Relaxed structures: TiSiO4

In TiSiO4, every Ti atom was replaced by Zr, Sn or Hf. Each began in the structure of TiSiO4, and the atoms and the lattice relaxed within its symmetry.

TiSiO4 (Cmmm), relaxed in AM05 (SIESTA):
{"group": "Cmmm", "cell": {"a": 6.237, "b": 6.307, "c": 2.792}, "sites": [["O", "4g", 0.2093, 0.5, 0], ["O", "4j", 0, 0.1838, 0.5], ["Si", "2a", 0, 0, 0], ["Ti", "2c", 0, 0.5, 0.5]]}

ZrSiO4 (Cmmm), unstable to distortion according to a learned potential, relaxed in PBEsol (VASP):
{"group": "Cmmm", "cell": {"a": 6.372, "b": 6.552, "c": 2.959}, "sites": [["O", "4g", 0.2227, 0.5, 0], ["O", "4j", 0, 0.1777, 0.5], ["Si", "2a", 0, 0, 0], ["Zr", "2c", 0, 0.5, 0.5]]}

ZrSiO4 (Cmmm), unstable to distortion according to a learned potential, relaxed in WC (GPAW):
{"group": "Cmmm", "cell": {"a": 6.37, "b": 6.55, "c": 2.96}, "sites": [["O", "4g", 0.2213, 0.5, 0], ["O", "4j", 0, 0.1782, 0.5], ["Si", "2a", 0, 0, 0], ["Zr", "2c", 0, 0.5, 0.5]]}

ZrSiO4 (Cmmm), unstable to distortion according to a learned potential, relaxed in AM05 (SIESTA):
{"group": "Cmmm", "cell": {"a": 6.373, "b": 6.562, "c": 2.967}, "sites": [["O", "4g", 0.2217, 0.5, 0], ["O", "4j", 0, 0.1782, 0.5], ["Si", "2a", 0, 0, 0], ["Zr", "2c", 0, 0.5, 0.5]]}

SnSiO4 (Cmmm), relaxed in AM05 (SIESTA):
{"group": "Cmmm", "cell": {"a": 6.3, "b": 6.473, "c": 2.987}, "sites": [["O", "4g", 0.22, 0.5, 0], ["O", "4j", 0, 0.1759, 0.5], ["Si", "2a", 0, 0, 0], ["Sn", "2c", 0, 0.5, 0.5]]}

HfSiO4 (Cmmm), relaxed in WC (GPAW):
{"group": "Cmmm", "cell": {"a": 6.361, "b": 6.529, "c": 2.958}, "sites": [["Hf", "2c", 0, 0.5, 0.5], ["O", "4g", 0.2213, 0.5, 0], ["O", "4j", 0, 0.1785, 0.5], ["Si", "2a", 0, 0, 0]]}

HfSiO4 (Cmmm), relaxed in AM05 (SIESTA):
{"group": "Cmmm", "cell": {"a": 6.333, "b": 6.518, "c": 2.953}, "sites": [["Hf", "2c", 0, 0.5, 0.5], ["O", "4g", 0.2199, 0.5, 0], ["O", "4j", 0, 0.1791, 0.5], ["Si", "2a", 0, 0, 0]]}

HfSiO4 (Cmmm), held on the lattice of TiSiO4, relaxed in PBEsol (VASP):
{"group": "Cmmm", "cell": {"a": 6.239, "b": 6.294, "c": 2.786}, "sites": [["Hf", "2c", 0, 0.5, 0.5], ["O", "4g", 0.2249, 0.5, 0], ["O", "4j", 0, 0.18, 0.5], ["Si", "2a", 0, 0, 0]]}

HfSiO4 (Cmmm), held on the lattice of TiSiO4, relaxed in WC (GPAW):
{"group": "Cmmm", "cell": {"a": 6.252, "b": 6.306, "c": 2.794}, "sites": [["Hf", "2c", 0, 0.5, 0.5], ["O", "4g", 0.2257, 0.5, 0], ["O", "4j", 0, 0.1797, 0.5], ["Si", "2a", 0, 0, 0]]}

HfSiO4 (Cmmm), held on the lattice of TiSiO4, relaxed in AM05 (SIESTA):
{"group": "Cmmm", "cell": {"a": 6.237, "b": 6.307, "c": 2.792}, "sites": [["Hf", "2c", 0, 0.5, 0.5], ["O", "4g", 0.2244, 0.5, 0], ["O", "4j", 0, 0.1802, 0.5], ["Si", "2a", 0, 0, 0]]}
